Relaxed structures: Ga3Al3N5P

In Ga3Al3N5P, every Ga atom was replaced by B or In. Each began in the structure of Ga3Al3N5P, and the atoms and the lattice relaxed within its symmetry.

In3Al3N5P (P3m1), held on the lattice of Ga3Al3N5P, relaxed in PBE (Quantum ESPRESSO):
{"group": "P3m1", "cell": {"a": 3.267, "c": 16.193}, "sites": [["Al", "1a", 0, 0, 0.5155], ["Al", "1a", 0, 0, 0.7781], ["Al", "1b", "1/3", "2/3", 0.6471], ["In", "1a", 0, 0, 0.1854], ["In", "1b", "1/3", "2/3", 0.0091], ["In", "1b", "1/3", "2/3", 0.3615], ["N", "1a", 0, 0, 0.3133], ["N", "1a", 0, 0, 0.6294], ["N", "1b", "1/3", "2/3", 0.1343], ["N", "1b", "1/3", "2/3", 0.4957], ["N", "1b", "1/3", "2/3", 0.7613], ["P", "1a", 0, 0, 0.9194]]}
